Relaxed structures: Al2B2N3As

In Al2B2N3As, every B atom was replaced by Ga or In. Each began in the structure of Al2B2N3As, and the atoms and the lattice relaxed within its symmetry.

Al2B2N3As (P3m1), unstable to distortion according to a learned potential, relaxed in rev-vdW-DF2 (VASP):
{"group": "P3m1", "cell": {"a": 2.77, "c": 12.601}, "sites": [["Al", "1a", 0, 0, 0.0865], ["Al", "1c", "2/3", "1/3", 0.631], ["As", "1a", 0, 0, 0.8879], ["B", "1a", 0, 0, 0.4366], ["B", "1c", "2/3", "1/3", 0.2701], ["N", "1a", 0, 0, 0.3122], ["N", "1c", "2/3", "1/3", 0.1485], ["N", "1c", "2/3", "1/3", 0.4773]]}

Al2Ga2N3As (P3m1), unstable to distortion according to a learned potential, relaxed in rev-vdW-DF2 (VASP):
{"group": "P3m1", "cell": {"a": 3.111, "c": 13.548}, "sites": [["Al", "1a", 0, 0, 0.0694], ["Al", "1c", "2/3", "1/3", 0.6485], ["As", "1a", 0, 0, 0.8823], ["Ga", "1a", 0, 0, 0.4556], ["Ga", "1c", "2/3", "1/3", 0.2603], ["N", "1a", 0, 0, 0.3114], ["N", "1c", "2/3", "1/3", 0.1153], ["N", "1c", "2/3", "1/3", 0.5071]]}

Al2In2N3As (P3m1), relaxed in rev-vdW-DF2 (VASP):
{"group": "P3m1", "cell": {"a": 3.525, "c": 11.895}, "sites": [["Al", "1a", 0, 0, 0.0269], ["Al", "1c", "2/3", "1/3", 0.7175], ["As", "1a", 0, 0, 0.8184], ["In", "1a", 0, 0, 0.496], ["In", "1c", "2/3", "1/3", 0.2522], ["N", "1a", 0, 0, 0.3136], ["N", "1c", "2/3", "1/3", 0.0649], ["N", "1c", "2/3", "1/3", 0.5605]]}
